Relaxed structures: BiAlO3

A uniaxial stress strained BiAlO3 along [11-20]. Positive strain is tensile. The atoms and the rest of the lattice relaxed, so that the only stress is the imposed one.

BiAlO3 (R3c), -2.4% uniaxial strain along [11-20], relaxed in HSE06 (VASP):
{"group": "Cc", "cell": {"a": 9.429, "b": 5.236, "c": 5.377, "beta": 123.89}, "sites": [["Al", "4a", 0.0249, 0.249, 0.8345], ["Bi", "4a", 0.2468, 0.2502, 0.5054], ["O", "4a", 0.0321, 0.4718, 0.1301], ["O", "4a", 0.0619, 0.0146, 0.6165], ["O", "4a", 0.2878, 0.2821, 0.1243]]}

BiAlO3 (R3c), -2.4% uniaxial strain along [11-20], relaxed in PBEsol (VASP):
{"group": "Cc", "cell": {"a": 9.386, "b": 5.234, "c": 5.391, "beta": 124.67}, "sites": [["Al", "4a", 0.4724, 0.2498, 0.1628], ["Bi", "4a", 0.2442, 0.2483, 0.4784], ["O", "4a", 0.2153, 0.2912, 0.8824], ["O", "4a", 0.4368, 0.0197, 0.3883], ["O", "4a", 0.4777, 0.467, 0.8772]]}

BiAlO3 (R3c), -2.4% uniaxial strain along [11-20], relaxed in r2SCAN (VASP):
{"group": "Cc", "cell": {"a": 9.417, "b": 5.24, "c": 5.388, "beta": 124.25}, "sites": [["Al", "4a", 0.0263, 0.2493, 0.8359], ["Bi", "4a", 0.2505, 0.2496, 0.5133], ["O", "4a", 0.0287, 0.4705, 0.127], ["O", "4a", 0.0616, 0.0167, 0.6135], ["O", "4a", 0.2866, 0.2845, 0.1211]]}

BiAlO3 (R3c), -1.2% uniaxial strain along [11-20], relaxed in HSE06 (VASP):
{"group": "Cc", "cell": {"a": 9.354, "b": 5.3, "c": 5.403, "beta": 124.39}, "sites": [["Al", "4a", 0.4731, 0.2496, 0.1649], ["Bi", "4a", 0.251, 0.25, 0.4956], ["O", "4a", 0.2136, 0.2838, 0.8761], ["O", "4a", 0.4381, 0.0115, 0.3796], ["O", "4a", 0.4707, 0.4727, 0.8731]]}

BiAlO3 (R3c), -1.2% uniaxial strain along [11-20], relaxed in PBEsol (VASP):
{"group": "Cc", "cell": {"a": 9.339, "b": 5.298, "c": 5.389, "beta": 124.84}, "sites": [["Al", "4a", 0.4719, 0.2498, 0.1632], ["Bi", "4a", 0.2439, 0.2496, 0.4784], ["O", "4a", 0.2156, 0.2936, 0.8826], ["O", "4a", 0.436, 0.0176, 0.3857], ["O", "4a", 0.479, 0.4679, 0.8793]]}

BiAlO3 (R3c), -1.2% uniaxial strain along [11-20], relaxed in r2SCAN (VASP):
{"group": "Cc", "cell": {"a": 9.355, "b": 5.305, "c": 5.402, "beta": 124.59}, "sites": [["Al", "4a", 0.4724, 0.2496, 0.1639], ["Bi", "4a", 0.2478, 0.2501, 0.4872], ["O", "4a", 0.2143, 0.2871, 0.8793], ["O", "4a", 0.4379, 0.014, 0.3828], ["O", "4a", 0.4739, 0.4714, 0.876]]}

BiAlO3 (R3c), +1.2% uniaxial strain along [11-20], relaxed in HSE06 (VASP):
{"group": "Cc", "cell": {"a": 9.242, "b": 5.429, "c": 5.448, "beta": 125.21}, "sites": [["Al", "4a", 0.4706, 0.2505, 0.1658], ["Bi", "4a", 0.2464, 0.2495, 0.4969], ["O", "4a", 0.2152, 0.2865, 0.8756], ["O", "4a", 0.4381, 0.0064, 0.3722], ["O", "4a", 0.476, 0.4744, 0.8787]]}

BiAlO3 (R3c), +1.2% uniaxial strain along [11-20], relaxed in PBEsol (VASP):
{"group": "Cc", "cell": {"a": 9.242, "b": 5.427, "c": 5.397, "beta": 125.21}, "sites": [["Al", "4a", 0.4707, 0.2502, 0.1641], ["Bi", "4a", 0.2419, 0.2501, 0.479], ["O", "4a", 0.2163, 0.2982, 0.882], ["O", "4a", 0.4342, 0.0131, 0.379], ["O", "4a", 0.4833, 0.4701, 0.885]]}

BiAlO3 (R3c), +1.2% uniaxial strain along [11-20], relaxed in r2SCAN (VASP):
{"group": "Cc", "cell": {"a": 9.252, "b": 5.434, "c": 5.431, "beta": 125.21}, "sites": [["Al", "4a", 0.4706, 0.2504, 0.1648], ["Bi", "4a", 0.2441, 0.2496, 0.4885], ["O", "4a", 0.2156, 0.2904, 0.8787], ["O", "4a", 0.4372, 0.0089, 0.3754], ["O", "4a", 0.4789, 0.4735, 0.8819]]}

BiAlO3 (R3c), +2.4% uniaxial strain along [11-20], relaxed in HSE06 (VASP):
{"group": "Cc", "cell": {"a": 9.198, "b": 5.493, "c": 5.472, "beta": 125.6}, "sites": [["Al", "4a", 0.4699, 0.2512, 0.1671], ["Bi", "4a", 0.2439, 0.2484, 0.4973], ["O", "4a", 0.2158, 0.2873, 0.875], ["O", "4a", 0.4382, 0.0043, 0.3684], ["O", "4a", 0.4787, 0.4752, 0.8814]]}

BiAlO3 (R3c), +2.4% uniaxial strain along [11-20], relaxed in PBEsol (VASP):
{"group": "Cc", "cell": {"a": 9.199, "b": 5.491, "c": 5.402, "beta": 125.37}, "sites": [["Al", "4a", 0.4702, 0.2505, 0.1648], ["Bi", "4a", 0.241, 0.25, 0.4797], ["O", "4a", 0.2165, 0.2998, 0.8816], ["O", "4a", 0.4335, 0.011, 0.3758], ["O", "4a", 0.4852, 0.4709, 0.8874]]}

BiAlO3 (R3c), +2.4% uniaxial strain along [11-20], relaxed in r2SCAN (VASP):
{"group": "Cc", "cell": {"a": 9.21, "b": 5.498, "c": 5.447, "beta": 125.49}, "sites": [["Al", "4a", 0.47, 0.2509, 0.1658], ["Bi", "4a", 0.2422, 0.2489, 0.489], ["O", "4a", 0.2161, 0.2915, 0.8781], ["O", "4a", 0.4369, 0.0067, 0.3717], ["O", "4a", 0.4812, 0.4744, 0.8846]]}

BiAlO3 (R3c), +2.4% uniaxial strain along [11-20], other dimensions held, relaxed in HSE06 (VASP):
{"group": "Cc", "cell": {"a": 9.292, "b": 5.493, "c": 5.423, "beta": 124.83}, "sites": [["Al", "4a", 0.0287, 0.2504, 0.833], ["Bi", "4a", 0.2499, 0.2506, 0.4994], ["O", "4a", 0.0266, 0.4737, 0.1245], ["O", "4a", 0.0627, 0.006, 0.6289], ["O", "4a", 0.2857, 0.2856, 0.125]]}

BiAlO3 (R3c), +2.4% uniaxial strain along [11-20], other dimensions held, relaxed in PBEsol (VASP):
{"group": "Cc", "cell": {"a": 9.288, "b": 5.491, "c": 5.393, "beta": 125.03}, "sites": [["Al", "4a", 0.0291, 0.2503, 0.8349], ["Bi", "4a", 0.2561, 0.2506, 0.5173], ["O", "4a", 0.0174, 0.4688, 0.1171], ["O", "4a", 0.067, 0.0127, 0.6228], ["O", "4a", 0.2841, 0.2988, 0.1186]]}

BiAlO3 (R3c), +2.4% uniaxial strain along [11-20], other dimensions held, relaxed in r2SCAN (VASP):
{"group": "Cc", "cell": {"a": 9.3, "b": 5.498, "c": 5.416, "beta": 124.91}, "sites": [["Al", "4a", 0.029, 0.2504, 0.8342], ["Bi", "4a", 0.2529, 0.2504, 0.5079], ["O", "4a", 0.0229, 0.4724, 0.121], ["O", "4a", 0.0637, 0.0087, 0.6259], ["O", "4a", 0.285, 0.2899, 0.1219]]}
